Relaxed structures: TaRuNi4

In TaRuNi4, every Ni atom was replaced by Cu, Pd or Pt. Each began in the structure of TaRuNi4, and the atoms and the lattice relaxed within its symmetry.

TaRuNi4 (F-43m), spin-polarized, relaxed in r2SCAN (our DFT code):
{"group": "F-43m", "cell": {"a": 6.596}, "sites": [["Ni", "16e", 0.1242, 0.1242, 0.6242], ["Ru", "4c", 0.25, 0.25, 0.25], ["Ta", "4a", 0, 0, 0]]}

TaRuNi4 (F-43m), spin-polarized, relaxed in MS-B86bl (VASP):
{"group": "F-43m", "cell": {"a": 6.588}, "sites": [["Ni", "16e", 0.1242, 0.1242, 0.6242], ["Ru", "4c", 0.25, 0.25, 0.25], ["Ta", "4a", 0, 0, 0]]}

TaRuNi4 (F-43m), spin-polarized, relaxed in HISS (our DFT code) (doubtful):
{"group": "F-43m", "cell": {"a": 6.642}, "sites": [["Ni", "16e", 0.1245, 0.1245, 0.6245], ["Ru", "4c", 0.25, 0.25, 0.25], ["Ta", "4a", 0, 0, 0]]}

TaRuNi4 (F-43m), spin-polarized, relaxed in HSE06 (our DFT code) (doubtful):
{"group": "F-43m", "cell": {"a": 6.628}, "sites": [["Ni", "16e", 0.1242, 0.1242, 0.6242], ["Ru", "4c", 0.25, 0.25, 0.25], ["Ta", "4a", 0, 0, 0]]}

TaRuCu4 (F-43m), relaxed in MS-B86bl (VASP):
{"group": "F-43m", "cell": {"a": 6.69}, "sites": [["Cu", "16e", 0.1247, 0.1247, 0.6247], ["Ru", "4c", 0.25, 0.25, 0.25], ["Ta", "4a", 0, 0, 0]]}

TaRuCu4 (F-43m), relaxed in HISS (our DFT code):
{"group": "F-43m", "cell": {"a": 6.706}, "sites": [["Cu", "16e", 0.1248, 0.1248, 0.6248], ["Ru", "4c", 0.25, 0.25, 0.25], ["Ta", "4a", 0, 0, 0]]}

TaRuPd4 (F-43m), spin-polarized, unstable to distortion according to a learned potential, relaxed in PBEsol (our DFT code):
{"group": "F-43m", "cell": {"a": 7.14}, "sites": [["Pd", "16e", 0.1246, 0.1246, 0.6246], ["Ru", "4c", 0.25, 0.25, 0.25], ["Ta", "4a", 0, 0, 0]]}

TaRuPd4 (F-43m), spin-polarized, unstable to distortion according to a learned potential, relaxed in MS-B86bl (VASP):
{"group": "F-43m", "cell": {"a": 7.163}, "sites": [["Pd", "16e", 0.1247, 0.1247, 0.6247], ["Ru", "4c", 0.25, 0.25, 0.25], ["Ta", "4a", 0, 0, 0]]}

TaRuPd4 (F-43m), spin-polarized, unstable to distortion according to a learned potential, relaxed in HISS (our DFT code):
{"group": "F-43m", "cell": {"a": 7.209}, "sites": [["Pd", "16e", 0.125, 0.125, 0.625], ["Ru", "4c", 0.25, 0.25, 0.25], ["Ta", "4a", 0, 0, 0]]}

TaRuPt4 (F-43m), spin-polarized, unstable to distortion according to a learned potential, relaxed in r2SCAN (our DFT code):
{"group": "F-43m", "cell": {"a": 7.288}, "sites": [["Pt", "16e", 0.1248, 0.1248, 0.6248], ["Ru", "4c", 0.25, 0.25, 0.25], ["Ta", "4a", 0, 0, 0]]}

TaRuPt4 (F-43m), spin-polarized, unstable to distortion according to a learned potential, relaxed in MS-B86bl (VASP):
{"group": "F-43m", "cell": {"a": 7.237}, "sites": [["Pt", "16e", 0.1247, 0.1247, 0.6247], ["Ru", "4c", 0.25, 0.25, 0.25], ["Ta", "4a", 0, 0, 0]]}

TaRuPt4 (F-43m), spin-polarized, unstable to distortion according to a learned potential, relaxed in HISS (our DFT code):
{"group": "F-43m", "cell": {"a": 7.26}, "sites": [["Pt", "16e", 0.1248, 0.1248, 0.6248], ["Ru", "4c", 0.25, 0.25, 0.25], ["Ta", "4a", 0, 0, 0]]}

TaRuPt4 (F-43m), spin-polarized, unstable to distortion according to a learned potential, relaxed in HSE06 (our DFT code):
{"group": "F-43m", "cell": {"a": 7.273}, "sites": [["Pt", "16e", 0.1248, 0.1248, 0.6248], ["Ru", "4c", 0.25, 0.25, 0.25], ["Ta", "4a", 0, 0, 0]]}

TaRuPd4 (F-43m), held on the lattice of TaRuNi4, relaxed in r2SCAN (our DFT code):
{"group": "F-43m", "cell": {"a": 6.596}, "sites": [["Pd", "16e", 0.1247, 0.1247, 0.6247], ["Ru", "4c", 0.25, 0.25, 0.25], ["Ta", "4a", 0, 0, 0]]}

TaRuPd4 (F-43m), held on the lattice of TaRuNi4, relaxed in PBEsol (our DFT code):
{"group": "F-43m", "cell": {"a": 6.569}, "sites": [["Pd", "16e", 0.1247, 0.1247, 0.6247], ["Ru", "4c", 0.25, 0.25, 0.25], ["Ta", "4a", 0, 0, 0]]}

TaRuPd4 (F-43m), held on the lattice of TaRuNi4, relaxed in MS-B86bl (VASP):
{"group": "F-43m", "cell": {"a": 6.588}, "sites": [["Pd", "16e", 0.1246, 0.1246, 0.6246], ["Ru", "4c", 0.25, 0.25, 0.25], ["Ta", "4a", 0, 0, 0]]}

TaRuPd4 (F-43m), held on the lattice of TaRuNi4, relaxed in HISS (our DFT code):
{"group": "F-43m", "cell": {"a": 6.642}, "sites": [["Pd", "16e", 0.1246, 0.1246, 0.6246], ["Ru", "4c", 0.25, 0.25, 0.25], ["Ta", "4a", 0, 0, 0]]}
